Relaxed structures: Mg2PN3

Biaxial strain was applied to Mg2PN3 in the (100) plane. Positive strain is tensile. The atoms and the rest of the lattice relaxed, so that the only stress is the imposed one.

Mg2PN3 (Cmc21), relaxed in TM (VASP):
{"group": "Cmc2_1", "cell": {"a": 9.732, "b": 5.661, "c": 4.682}, "sites": [["Mg", "8b", 0.1632, 0.1661, 0.4967], ["N", "4a", 0, 0.3893, 0.3784], ["N", "8b", 0.141, 0.1966, 0.9501], ["P", "4a", 0, 0.3379, 0.0216]]}

Mg2PN3 (Cmc21), -2% biaxial strain in the (100) plane, relaxed in r2SCAN (VASP):
{"group": "Cmc2_1", "cell": {"a": 9.855, "b": 5.532, "c": 4.598}, "sites": [["Mg", "8b", 0.1642, 0.1691, 0.5078], ["N", "4a", 0, 0.3866, 0.6179], ["N", "8b", 0.1401, 0.1984, 0.0482], ["P", "4a", 0, 0.3371, 0.9766]]}

Mg2PN3 (Cmc21), -2% biaxial strain in the (100) plane, relaxed in PBEsol (VASP):
{"group": "Cmc2_1", "cell": {"a": 9.882, "b": 5.551, "c": 4.61}, "sites": [["Mg", "8b", 0.1641, 0.1691, 0.5072], ["N", "4a", 0, 0.3861, 0.6176], ["N", "8b", 0.1405, 0.198, 0.0485], ["P", "4a", 0, 0.3369, 0.9772]]}

Mg2PN3 (Cmc21), -2% biaxial strain in the (100) plane, relaxed in TM (VASP):
{"group": "Cmc2_1", "cell": {"a": 9.885, "b": 5.548, "c": 4.588}, "sites": [["Mg", "8b", 0.1641, 0.1691, 0.5094], ["N", "4a", 0, 0.3852, 0.6151], ["N", "8b", 0.1406, 0.1983, 0.0478], ["P", "4a", 0, 0.3369, 0.9767]]}

Mg2PN3 (Cmc21), -1% biaxial strain in the (100) plane, relaxed in r2SCAN (VASP):
{"group": "Cmc2_1", "cell": {"a": 9.78, "b": 5.589, "c": 4.645}, "sites": [["Mg", "8b", 0.1638, 0.1675, 0.5047], ["N", "4a", 0, 0.3886, 0.6211], ["N", "8b", 0.1402, 0.1976, 0.0492], ["P", "4a", 0, 0.3376, 0.9775]]}

Mg2PN3 (Cmc21), -1% biaxial strain in the (100) plane, relaxed in PBEsol (VASP):
{"group": "Cmc2_1", "cell": {"a": 9.805, "b": 5.607, "c": 4.658}, "sites": [["Mg", "8b", 0.1637, 0.1675, 0.5041], ["N", "4a", 0, 0.3882, 0.6208], ["N", "8b", 0.1406, 0.1971, 0.0495], ["P", "4a", 0, 0.3374, 0.9781]]}

Mg2PN3 (Cmc21), -1% biaxial strain in the (100) plane, relaxed in TM (VASP):
{"group": "Cmc2_1", "cell": {"a": 9.806, "b": 5.604, "c": 4.635}, "sites": [["Mg", "8b", 0.1636, 0.1675, 0.5063], ["N", "4a", 0, 0.3874, 0.6184], ["N", "8b", 0.1408, 0.1973, 0.0489], ["P", "4a", 0, 0.3374, 0.9776]]}

Mg2PN3 (Cmc21), +1% biaxial strain in the (100) plane, relaxed in r2SCAN (VASP):
{"group": "Cmc2_1", "cell": {"a": 9.649, "b": 5.702, "c": 4.739}, "sites": [["Mg", "8b", 0.1631, 0.1648, 0.5011], ["N", "4a", 0, 0.392, 0.3731], ["N", "8b", 0.1406, 0.1966, 0.9489], ["P", "4a", 0, 0.3387, 0.0206]]}

Mg2PN3 (Cmc21), +1% biaxial strain in the (100) plane, relaxed in PBEsol (VASP):
{"group": "Cmc2_1", "cell": {"a": 9.668, "b": 5.72, "c": 4.752}, "sites": [["Mg", "8b", 0.163, 0.1647, 0.5016], ["N", "4a", 0, 0.3918, 0.3732], ["N", "8b", 0.141, 0.196, 0.9486], ["P", "4a", 0, 0.3386, 0.0202]]}

Mg2PN3 (Cmc21), +1% biaxial strain in the (100) plane, relaxed in TM (VASP):
{"group": "Cmc2_1", "cell": {"a": 9.664, "b": 5.717, "c": 4.729}, "sites": [["Mg", "8b", 0.1629, 0.1647, 0.4997], ["N", "4a", 0, 0.3911, 0.3754], ["N", "8b", 0.1411, 0.1961, 0.9492], ["P", "4a", 0, 0.3385, 0.0206]]}

Mg2PN3 (Cmc21), +2% biaxial strain in the (100) plane, relaxed in r2SCAN (VASP):
{"group": "Cmc2_1", "cell": {"a": 9.592, "b": 5.758, "c": 4.785}, "sites": [["Mg", "8b", 0.1629, 0.1636, 0.5039], ["N", "4a", 0, 0.3935, 0.3704], ["N", "8b", 0.1407, 0.1964, 0.9479], ["P", "4a", 0, 0.3392, 0.0196]]}

Mg2PN3 (Cmc21), +2% biaxial strain in the (100) plane, relaxed in PBEsol (VASP):
{"group": "Cmc2_1", "cell": {"a": 9.609, "b": 5.777, "c": 4.799}, "sites": [["Mg", "8b", 0.1627, 0.1635, 0.5043], ["N", "4a", 0, 0.3934, 0.3704], ["N", "8b", 0.1412, 0.1958, 0.9477], ["P", "4a", 0, 0.3391, 0.0193]]}

Mg2PN3 (Cmc21), +2% biaxial strain in the (100) plane, relaxed in TM (VASP):
{"group": "Cmc2_1", "cell": {"a": 9.603, "b": 5.774, "c": 4.775}, "sites": [["Mg", "8b", 0.1625, 0.1634, 0.5025], ["N", "4a", 0, 0.3927, 0.3726], ["N", "8b", 0.1413, 0.1957, 0.9482], ["P", "4a", 0, 0.339, 0.0197]]}

Mg2PN3 (Cmc21), +2% biaxial strain in the (100) plane, other dimensions held, relaxed in r2SCAN (VASP):
{"group": "Cmc2_1", "cell": {"a": 9.712, "b": 5.758, "c": 4.785}, "sites": [["Mg", "8b", 0.163, 0.1646, 0.5027], ["N", "4a", 0, 0.393, 0.371], ["N", "8b", 0.1401, 0.1975, 0.9487], ["P", "4a", 0, 0.3393, 0.0199]]}

Mg2PN3 (Cmc21), +2% biaxial strain in the (100) plane, other dimensions held, relaxed in PBEsol (VASP):
{"group": "Cmc2_1", "cell": {"a": 9.733, "b": 5.777, "c": 4.799}, "sites": [["Mg", "8b", 0.1629, 0.1645, 0.5031], ["N", "4a", 0, 0.3929, 0.3711], ["N", "8b", 0.1405, 0.1969, 0.9484], ["P", "4a", 0, 0.3392, 0.0196]]}

Mg2PN3 (Cmc21), +2% biaxial strain in the (100) plane, other dimensions held, relaxed in TM (VASP):
{"group": "Cmc2_1", "cell": {"a": 9.732, "b": 5.774, "c": 4.775}, "sites": [["Mg", "8b", 0.1627, 0.1645, 0.5011], ["N", "4a", 0, 0.3921, 0.3733], ["N", "8b", 0.1406, 0.197, 0.949], ["P", "4a", 0, 0.3391, 0.02]]}
